Relaxed structures: PuCo2

In PuCo2, one Co atom in 16 was replaced by Fe, Ru or Pd. All runs used one cell of 24 atoms, in which the atoms and the lattice relaxed.

Fe substituting for Co in PuCo2 (Fd-3m), 1 in 16, spin-polarized, relaxed in PBEsol (doubtful):
{"group": "R-3m", "cell": {"a": 9.807, "c": 11.976}, "sites": [["Co", "9e", 0, 0.5, 0], ["Co", "18g", 0, 0.2502, 0.5], ["Co", "18h", 0.0835, 0.1669, 0.1673], ["Fe", "3a", 0, 0, 0], ["Pu", "6c", 0, 0, 0.3754], ["Pu", "18h", 0.001, 0.5005, 0.3751]]}

Ru substituting for Co in PuCo2 (Fd-3m), 1 in 16, spin-polarized, relaxed in PBEsol (doubtful):
{"group": "R-3m", "cell": {"a": 9.795, "c": 12.129}, "sites": [["Co", "9e", 0, 0.5, 0], ["Co", "18g", 0, 0.2506, 0.5], ["Co", "18h", 0.084, 0.168, 0.1722], ["Pu", "6c", 0, 0, 0.3768], ["Pu", "18h", 0.0018, 0.5009, 0.3748], ["Ru", "3a", 0, 0, 0]]}

Pd substituting for Co in PuCo2 (Fd-3m), 1 in 16, spin-polarized, relaxed in PBEsol (doubtful):
{"group": "R-3m", "cell": {"a": 9.843, "c": 12.149}, "sites": [["Co", "9e", 0, 0.5, 0], ["Co", "18g", 0, 0.2504, 0.5], ["Co", "18h", 0.0843, 0.1687, 0.1717], ["Pd", "3a", 0, 0, 0], ["Pu", "6c", 0, 0, 0.3778], ["Pu", "18h", 0.0059, 0.5029, 0.3749]]}
